Crystal record: Tl4AgScH8 (Cmmm)

Tl4AgScH8 was modelled from Cs4AgInH8 (Cmmm; itself made from Cs2PdH4 by substitution) by replacing Cs by Tl, then replacing In by Sc.

Method
VASP relaxed the cell in PBE, with PBE PAW potentials (H, Sc_sv, Ag, Tl_d), a 520 eV cutoff, Gaussian smearing of 0.1 eV. A copy was also relaxed with the machine-learned potential PET-MAD-S 1.6.

Computing times, on virtual CPUs of a shared server
Method | k-points | One run
PBE (VASP) | 6×6×4 | 2.8 min on 2 CPUs
PET-MAD-S 1.6 | n/a | under 1 s on 1 CPU
One run is the wall time to compute the 14-atom cell from scratch, at fixed geometry with those k-points, plus any analysis of its bands, orbitals and charges, which differs between methods.

The cell's proportions changed by 37% as it relaxed. A machine-learned potential finds that this structure, once disturbed, distorts and gains at least 96 meV per atom. The density of states is a broadened average over interpolated bands, and can be 20% or more from the value at the Fermi level itself.

Structure
The crystal is orthorhombic (Cmmm). Its primitive cell in POSCAR format:
Tl4AgScH8
1.0
4.2281 -3.6545 0
4.2281 3.6545 0
0 0 7.8709
H Ag Sc Tl
8 1 1 4
Direct
0.7299 0.2701 0
0.2701 0.7299 0
0 0 0.2529
0.5 0.5 0.2899
0.6965 0.6965 0.5
0.3035 0.3035 0.5
0.5 0.5 0.7101
0 0 0.7471
0.5 0.5 0.5
0 0 0
0 0.5 0.2208
0.5 0 0.2208
0 0.5 0.7792
0.5 0 0.7792

Properties
Formation energy (eV/atom): PBE gives 0.339, PET-MAD-S 1.6 gives 0.325
Volume per atom (Å³): PBE gives 17.37, PET-MAD-S 1.6 gives 16.84
Density of states within 0.4 eV of E_F (states/eV per atom): PBE gives 0.28

It has no band gap in PBE, and the states at the Fermi level are mainly Sc d and Tl p. Local-orbital LDA in the program CP2K disagrees on the volume per atom, giving 14.29 Å³.

Stability
At 0 K, PET-MAD-S 1.6 finds it unstable, with imaginary vibration at the zone centre (down to 492i cm⁻¹). In PBE it is unstable against its elements.